Crystal record: LuScCl6 (R3)

LuScCl6 was built from YScCl6 (R3; itself made from YI3 by substitution) by replacing Y by Lu.

PBE+D3(BJ): plane-wave DFT (GPAW), gave the structure
HSE06: hybrid DFT (VASP), at the PBE+D3(BJ) geometry
PET-OMat-S+D3(BJ): machine-learned potential, relaxed for itself
r2SCAN: meta-GGA DFT (GPAW), at the PBE+D3(BJ) geometry

Computing times, on virtual CPUs of a shared server
Method | k-points | One run
PBE+D3(BJ) (GPAW) | 4×4×4 | 2.2 min on 2 CPUs
r2SCAN (GPAW) | 4×4×4 | 5.6 min on 2 CPUs
HSE06 (VASP) | 3×3×3 | not given
PET-OMat-S+D3(BJ) | n/a | under 1 s on 1 CPU
One run is the wall time to compute the 8-atom cell from scratch, at fixed geometry with those k-points, plus any analysis of its bands, orbitals and charges, which differs between methods.

The crystal is trigonal (R3). Its primitive cell in POSCAR format:
LuScCl6
1.0
3.2457 1.8739 5.8831
-3.2457 1.8739 5.8831
0 -3.7478 5.8831
Cl Sc Lu
6 1 1
Direct
0.569 0.9415 0.2331
0.7802 0.4079 0.0679
0.0679 0.7802 0.4079
0.4079 0.0679 0.7802
0.9415 0.2331 0.569
0.2331 0.569 0.9415
0.1666 0.1666 0.1666
0.8337 0.8337 0.8337

Lu has 6 Cl at 2.59 Å; Sc has 6 Cl at 2.49 Å.

Property | Method and value
Band gap (eV) | PBE+D3(BJ) gives 3.86, HSE06 gives 5.49, r2SCAN gives 4.33
Formation energy (eV/atom) | PBE+D3(BJ) gives −2.322, PET-OMat-S+D3(BJ) gives −2.502
Volume per atom (Å³) | PBE+D3(BJ) gives 26.84, PET-OMat-S+D3(BJ) gives 26.97
Bulk modulus (GPa) | PET-OMat-S+D3(BJ) gives 15
Harmonic-mean hole mass (m_e) | PBE+D3(BJ) gives 1.39

In PBE+D3(BJ) the gap is indirect; the valence edge is mainly Cl p; the conduction edge is mainly Sc d.

At 0 K, PET-OMat-S+D3(BJ) finds no imaginary vibration in a supercell of 64 atoms.